Relaxed structures: ThSiO4

In ThSiO4, a fraction x of the Th atoms was replaced by Hf. Every composition used one cell of 12 atoms with 2 of these sites, and the atoms and the lattice relaxed.

ThSiO4 (I41/amd), relaxed in r2SCAN (VASP):
{"group": "I4_1/amd", "origin": 2, "cell": {"a": 7.148, "c": 6.335}, "sites": [["O", "16h", 0, 0.0736, 0.7098], ["Si", "4a", 0, 0.25, 0.875], ["Th", "4b", 0, 0.25, 0.375]]}

ThSiO4 (I41/amd), relaxed in PBEsol (VASP):
{"group": "I4_1/amd", "origin": 2, "cell": {"a": 7.132, "c": 6.311}, "sites": [["O", "16h", 0, 0.0726, 0.708], ["Si", "4a", 0, 0.25, 0.875], ["Th", "4b", 0, 0.25, 0.375]]}

ThSiO4 (I41/amd), relaxed in MS1 (VASP):
{"group": "I4_1/amd", "origin": 2, "cell": {"a": 7.152, "c": 6.325}, "sites": [["O", "16h", 0, 0.0737, 0.7089], ["Si", "4a", 0, 0.25, 0.875], ["Th", "4b", 0, 0.25, 0.375]]}

HfThSi2O8 (I-4m2), relaxed in MS1 (VASP):
{"group": "I-4m2", "cell": {"a": 6.888, "c": 6.123}, "sites": [["Hf", "2c", 0, 0.5, 0.25], ["O", "8i", 0, 0.1895, 0.3357], ["O", "8i", 0, 0.3286, 0.9333], ["Si", "2b", 0, 0, 0.5], ["Si", "2d", 0, 0.5, 0.75], ["Th", "2a", 0, 0, 0]]}
